Relaxed structures: MgZn3S3Se

In MgZn3S3Se, every Zn atom was replaced by Cd or Hg. Each began in the structure of MgZn3S3Se, and the atoms and the lattice relaxed within its symmetry.

MgCd3S3Se (R3m), held on the lattice of MgZn3S3Se, relaxed in PBE (VASP):
{"group": "R3m", "cell": {"a": 3.946, "c": 38.693}, "sites": [["Cd", "3a", 0, 0, 0.4136], ["Cd", "3a", 0, 0, 0.5897], ["Cd", "3a", 0, 0, 0.8307], ["Mg", "3a", 0, 0, 0.9992], ["S", "3a", 0, 0, 0.0592], ["S", "3a", 0, 0, 0.4763], ["S", "3a", 0, 0, 0.6522], ["Se", "3a", 0, 0, 0.8958]]}
